Computed properties of TaNbSb2O10 (P1)

TaNbSb2O10 was modelled from NbSbO5 (Cc; itself made from Nb2O5 by substitution) by replacing 50% of the Nb by Ta in an ordered pattern.

Structure relaxed by PBE in the program VASP. Also run on that structure: the hybrid PBE0 (VASP). Relaxed separately: the machine-learned potential MACE-MPA-0.

Computing times, on virtual CPUs of a shared server
Method | k-points | One run
PBE (VASP) | 5×5×5 | 3.9 min on 2 CPUs
mBJ (VASP) | 5×5×5 | 9.5 min on 6 CPUs
PBE0 (VASP) | 3×3×3 | 7 min on 16 CPUs
MACE-MPA-0 | n/a | under 1 s on 1 CPU
One run is the wall time to compute the 14-atom cell from scratch, at fixed geometry with those k-points, plus any analysis of its bands, orbitals and charges, which differs between methods.

The crystal is triclinic (P1). Its primitive cell in extended XYZ format, in Å:
14
Lattice="5.2737 4.5743 -0.0001 6.9794 0.001 0.0011 -1.1627 -0.4327 -5.3695" pbc="T T T"
O 2.227 1.215 -0.673
O 9.201 3.833 -2.016
O 8.897 2.927 -4.702
O 1.895 0.314 -3.351
O 5.917 0.153 -4.035
O 5.158 3.984 -1.356
O 6.284 2.646 -5.223
O 4.119 1.941 -2.911
O 4.968 1.452 -0.23
O 7.061 2.323 -2.544
Ta 7.025 3.968 -1.439
Nb 7.284 1.397 -4.112
Sb 3.684 2.638 -1.148
Sb 3.914 0.207 -3.84

Ta has 6 O at 1.87 to 2.26 Å; Nb has 6 O at 1.83 to 2.30 Å; Sb has 6 O at 1.94 to 2.09 Å.

Band gap (eV): PBE gives 2.09, PBE0 gives 4.36
Formation energy (eV/atom): PBE gives −2.030, MACE-MPA-0 gives −2.152
Volume per atom (Å³): PBE gives 12.24, MACE-MPA-0 gives 12.31
Bulk modulus (GPa): MACE-MPA-0 gives 118
Harmonic-mean electron mass (m_e): PBE gives 0.681

In PBE the gap is direct; the valence edge is mainly O p; the conduction edge is mainly O p and Sb s. mBJ in the program VASP disagrees on the harmonic-mean electron mass, giving 0.922 m_e.

At 0 K, MACE-MPA-0 finds no imaginary vibration at the zone centre.